Relaxed structures: Ca3Mg3In8

One point defect at a time was put into Ca3Mg3In8: Mg vacancy (next to 4 In and 4 Mg); Ca vacancy (17-fold site); Ca interstitial. The perfect cell has 28 atoms. Its lattice was held, and the atoms relaxed.

Ca3Mg3In8 (C2/m), relaxed in r2SCAN:
{"group": "C2/m", "cell": {"a": 14.844, "b": 10.846, "c": 4.747, "beta": 108.65}, "sites": [["Ca", "2a", 0, 0, 0], ["Ca", "4i", 0.2064, 0.5, 0.7063], ["In", "8j", 0.1422, 0.2898, 0.1415], ["In", "8j", 0.1522, 0.1317, 0.6513], ["Mg", "2b", 0, 0.5, 0], ["Mg", "4h", 0, 0.3187, 0.5]]}

Ca3Mg3In8 (C2/m), relaxed in PBEsol:
{"group": "C2/m", "cell": {"a": 14.646, "b": 10.753, "c": 4.738, "beta": 108.87}, "sites": [["Ca", "2a", 0, 0, 0], ["Ca", "4i", 0.2087, 0.5, 0.7085], ["In", "8j", 0.1431, 0.2898, 0.1426], ["In", "8j", 0.1498, 0.1319, 0.6491], ["Mg", "2b", 0, 0.5, 0], ["Mg", "4h", 0, 0.3236, 0.5]]}

A neutral Mg vacancy (next to 4 In and 4 Mg) in Ca3Mg3In8 (C2/m), 28-atom cell, relaxed in r2SCAN:
{"group": "C2/m", "cell": {"a": 14.844, "b": 10.846, "c": 9.494, "beta": 108.65}, "sites": [["Ca", "2a", 0, 0, 0], ["Ca", "2c", 0, 0, 0.5], ["Ca", "4i", 0.213, 0.5, 0.3524], ["Ca", "4i", 0.2146, 0.5, 0.8611], ["In", "8j", 0.1396, 0.2889, 0.0703], ["In", "8j", 0.1452, 0.2961, 0.5723], ["In", "8j", 0.1454, 0.1336, 0.3243], ["In", "8j", 0.148, 0.1346, 0.8228], ["Mg", "2b", 0, 0.5, 0], ["Mg", "8j", 0.0005, 0.3407, 0.73]]}

A neutral Mg vacancy (next to 4 In and 4 Mg) in Ca3Mg3In8 (C2/m), 28-atom cell, relaxed in PBEsol:
{"group": "C2/m", "cell": {"a": 14.646, "b": 10.753, "c": 9.475, "beta": 108.87}, "sites": [["Ca", "2a", 0, 0, 0], ["Ca", "2c", 0, 0, 0.5], ["Ca", "4i", 0.2161, 0.5, 0.3531], ["Ca", "4i", 0.2183, 0.5, 0.8637], ["In", "8j", 0.1406, 0.2892, 0.0709], ["In", "8j", 0.141, 0.1342, 0.3229], ["In", "8j", 0.1446, 0.1356, 0.8206], ["In", "8j", 0.1478, 0.2985, 0.5735], ["Mg", "2b", 0, 0.5, 0], ["Mg", "8j", 0.0007, 0.3467, 0.7266]]}

A neutral Ca vacancy (17-fold site) in Ca3Mg3In8 (C2/m), 28-atom cell, relaxed in r2SCAN:
27
Lattice="2.3735 5.423 -7.0325 2.3735 -5.423 -7.0325 -9.4938 0 0" pbc="T T T"
Ca 0.031 0 -14.052
Ca 4.722 0 -14.035
In -2.396 -1.429 -11.925
In -2.396 1.429 -11.925
In 2.419 -1.417 -11.84
In 2.419 1.417 -11.84
Ca -0.012 0 -9.93
In -2.39 -2.262 -9.065
In -2.39 2.262 -9.065
In 2.373 -2.289 -9.025
In 2.373 2.289 -9.025
Mg -4.742 -1.869 -7.085
Mg -4.742 1.869 -7.085
Mg -0.005 -2.04 -7.025
Mg -2.303 0 -7.034
Mg 2.301 0 -7.023
Mg -0.005 2.04 -7.025
In -2.371 -2.314 -5.063
In -2.371 2.314 -5.063
In -7.11 -2.282 -5.027
In -7.11 2.282 -5.027
Ca -4.753 0 -4.14
Ca 0.003 0 -4.122
In -2.388 -1.417 -2.169
In -2.388 1.417 -2.169
In -7.119 -1.427 -2.11
In -7.119 1.427 -2.11

A neutral Ca vacancy (17-fold site) in Ca3Mg3In8 (C2/m), 28-atom cell, relaxed in PBEsol:
27
Lattice="2.3689 5.3765 -6.9294 2.3689 -5.3765 -6.9294 -9.4754 0 0" pbc="T T T"
Ca 0.05 0 -13.841
Ca 4.695 0 -13.836
In -2.391 -1.419 -11.805
In -2.391 1.419 -11.805
In 2.423 -1.407 -11.67
In 2.423 1.407 -11.67
Ca -0.013 0 -9.815
In -2.389 -2.227 -8.956
In -2.389 2.227 -8.956
In 2.364 -2.28 -8.885
In 2.364 2.28 -8.885
Mg -4.731 -1.782 -6.991
Mg -4.731 1.782 -6.991
Mg -0.007 -2.006 -6.92
Mg -2.273 0 -6.921
Mg 2.271 0 -6.919
Mg -0.007 2.006 -6.92
In -2.366 -2.301 -4.985
In -2.366 2.301 -4.985
In -7.091 -2.254 -4.941
In -7.091 2.254 -4.941
Ca -4.75 0 -4.049
Ca 0.008 0 -4.032
In -2.393 -1.408 -2.131
In -2.393 1.408 -2.131
In -7.101 -1.416 -2.038
In -7.101 1.416 -2.038

A neutral Ca interstitial in Ca3Mg3In8 (C2/m), 28-atom cell, relaxed in r2SCAN:
{"group": "P-1", "cell": {"a": 9.192, "b": 9.192, "c": 9.494, "alpha": 75.04, "beta": 75.04, "gamma": 72.31}, "sites": [["Ca", "1b", 0, 0, 0.5], ["Ca", "2i", 0.1177, 0.871, 0.0559], ["Ca", "2i", 0.2797, 0.2944, 0.358], ["Ca", "2i", 0.295, 0.2729, 0.8512], ["In", "2i", 0.0116, 0.3252, 0.6533], ["In", "2i", 0.015, 0.24, 0.168], ["In", "2i", 0.1421, 0.5247, 0.0719], ["In", "2i", 0.1546, 0.5825, 0.5897], ["In", "2i", 0.2456, 0.0178, 0.6984], ["In", "2i", 0.3035, 0.0028, 0.1953], ["In", "2i", 0.4454, 0.8586, 0.451], ["In", "2i", 0.4548, 0.8447, 0.9208], ["Mg", "1e", 0.5, 0.5, 0], ["Mg", "1h", 0.5, 0.5, 0.5], ["Mg", "2i", 0.3347, 0.6683, 0.7543], ["Mg", "2i", 0.3364, 0.6637, 0.2674]]}

A neutral Ca interstitial in Ca3Mg3In8 (C2/m), 28-atom cell, relaxed in PBEsol:
{"group": "P-1", "cell": {"a": 9.085, "b": 9.085, "c": 9.475, "alpha": 74.89, "beta": 74.89, "gamma": 72.57}, "sites": [["Ca", "1b", 0, 0, 0.5], ["Ca", "2i", 0.1149, 0.8709, 0.0604], ["Ca", "2i", 0.2788, 0.2914, 0.3572], ["Ca", "2i", 0.2942, 0.2709, 0.8517], ["In", "2i", 0.0109, 0.3283, 0.65], ["In", "2i", 0.014, 0.2342, 0.1668], ["In", "2i", 0.1407, 0.5222, 0.0727], ["In", "2i", 0.1542, 0.5865, 0.5922], ["In", "2i", 0.2416, 0.0162, 0.7012], ["In", "2i", 0.304, 0.9998, 0.198], ["In", "2i", 0.4469, 0.8592, 0.4527], ["In", "2i", 0.454, 0.8452, 0.922], ["Mg", "1e", 0.5, 0.5, 0], ["Mg", "1h", 0.5, 0.5, 0.5], ["Mg", "2i", 0.338, 0.6598, 0.2662], ["Mg", "2i", 0.3383, 0.6653, 0.7563]]}
